Relaxed structures from a DFT study of interstitial Mg in HfZrO4 (Cmmm)

They can include metastable forms and reference structures, such as a clean host or a free molecule. Learned potentials proposed many of the starting structures, and made any amorphous part.

A periodic cell (Hf12MgO48Zr12, charge -1, net moment 1 μB), relaxed in DD-RSH-CAM:
73
Lattice="6.855 -6.8707 0 -6.855 -6.8707 0 0 0 -9.7154" pbc="T T T"
O 4.897 -7.147 -9.665
O -2.109 -6.839 -9.712
Hf -0.071 -6.831 -9.712
Hf 3.404 -3.711 -9.709
Hf -3.37 -3.495 -9.695
O -1.299 -3.452 -9.711
Hf 0.049 -0.076 -9.695
O -1.431 -10.399 -9.545
Zr 3.402 -6.772 -8.247
O 0.043 -12.41 -8.134
Zr 0.07 -10.286 -8.145
O -3.459 -8.991 -8.114
O 3.434 -9 -8.132
O -0.041 -8.184 -8.122
Zr -3.442 -6.941 -8.091
O 0.066 -5.547 -8.115
O -3.441 -4.772 -8.095
Zr 0.047 -3.422 -8.083
O 0.077 -1.335 -8.052
O 3.327 -4.771 -7.894
Hf -0.041 -13.682 -6.483
O -1.278 -10.283 -6.473
O 1.358 -10.263 -6.489
Hf -3.357 -10.243 -6.48
Hf 3.437 -10.229 -6.516
O -2.101 -6.86 -6.488
Hf 0.032 -6.894 -6.495
O 2.073 -6.913 -6.468
O -4.769 -6.841 -6.493
O 4.755 -6.822 -6.467
O -1.315 -3.445 -6.502
O 1.329 -3.398 -6.47
O 3.479 -8.968 -4.855
O -3.48 -8.896 -4.896
O -0.008 -8.164 -4.858
Zr -3.461 -6.819 -4.894
Zr 3.412 -6.832 -4.875
O 0.021 -5.522 -4.883
O -3.452 -4.742 -4.888
O 3.351 -4.736 -4.855
Zr 0.03 -3.399 -4.894
O -0.021 -1.307 -4.884
O 0.088 -12.384 -4.842
Zr 0.065 -10.271 -4.835
O -1.414 -10.283 -3.413
Hf -3.455 -10.176 -3.28
O -2.116 -6.833 -3.272
Hf -0.054 -6.787 -3.288
O 4.793 -6.788 -3.288
Hf -3.355 -3.49 -3.267
O -1.308 -3.47 -3.257
O 1.298 -3.372 -3.265
Hf -0.013 -0.02 -3.261
O -4.759 -6.863 -3.239
O 1.364 -10.116 -3.148
O 2.048 -7.061 -3.099
O 3.311 -4.704 -1.842
Mg 1.699 -8.61 -1.711
O -0.162 -8.204 -1.651
O -0.07 -12.467 -1.602
Zr -0.298 -10.435 -1.622
O -3.401 -8.975 -1.6
O 3.534 -9.02 -1.642
Zr -3.434 -6.924 -1.628
O -0.01 -5.534 -1.631
O -3.409 -4.788 -1.637
Zr 0.014 -3.429 -1.63
O 0.055 -1.35 -1.648
Zr 3.608 -6.624 -1.49
O 2 -7.195 -0.208
O 1.346 -10.146 -0.113
O -4.735 -6.875 -0.018
O 1.32 -3.485 -0.014
